Computed properties of AuCNS (C2/c)

AuCNS was built from AgCNS (C2/c) by replacing Ag by Au.

Method
We optimised the atoms and lattice with plane-wave r2SCAN in VASP, keeping the symmetry. For comparison we relaxed it with the hybrid HSE06 (VASP) and PBEsol (VASP).

Computing times, on virtual CPUs of a shared Intel Xeon server
Method | k-points | One run
r2SCAN (VASP) | 4×4×3 | not given
r2SCAN (GPAW) | 4×4×3 | 38 min on 8 CPUs
PBEsol (VASP) | 4×4×3 | not given
OFR2 (VASP) | 4×4×3 | not given
HSE06 (VASP) | 3×3×2 | not given
HSEsol (VASP) | 3×3×2 | not given
One run is the wall time to compute the 16-atom cell from scratch, at fixed geometry with those k-points, plus any analysis of its bands, orbitals and charges, which differs between methods. Semilocal runs correct the energies, forces and stresses of HSE06 (VASP) for a coarse k-mesh, and a single run's time leaves them out.

The formation energy's elemental references include diamond-cubic C and the S8 molecule. The HSE06 k-mesh is coarse, which can put its gap about 0.05 eV off.

Structure
The crystal is monoclinic (C2/c). Its primitive cell in POSCAR format:
AuCNS
1.0
4.355 -4.3434 -0.2594
4.355 4.3434 -0.2594
-0.8969 0 8.3062
C N S Au
4 4 4 4
Direct
0.7641 0.5113 0.6354
0.2359 0.4887 0.3646
0.4887 0.2359 0.8646
0.5113 0.7641 0.1354
0.7738 0.3471 0.5508
0.2262 0.6529 0.4492
0.6529 0.2262 0.9492
0.3471 0.7738 0.0508
0.2568 0.2643 0.7509
0.7432 0.7357 0.2491
0.7357 0.7432 0.7491
0.2643 0.2568 0.2509
0.9365 0.2353 0.0924
0.0635 0.7647 0.9076
0.7647 0.0635 0.4076
0.2353 0.9365 0.5924

Stability
In r2SCAN it is unstable against its elements.

Properties
Band gap (eV): r2SCAN gives 2.69, HSE06 gives 3.86, PBEsol gives 2.12
Formation energy (eV/atom): r2SCAN gives 0.226, HSE06 gives 0.258, PBEsol gives 0.307
Volume per atom (Å³): r2SCAN gives 19.51, HSE06 gives 23.37, PBEsol gives 19.04
Harmonic-mean electron mass (m_e): PBEsol gives 0.460

In r2SCAN the gap is indirect; the valence edge is mainly Au d and S p; the conduction edge is mainly Au p and C p. In GPAW, r2SCAN gives a formation energy of 0.270 eV/atom. The machine-learned potential SevenNet-l3i5 has no result, as it relaxes the crystal to another structure.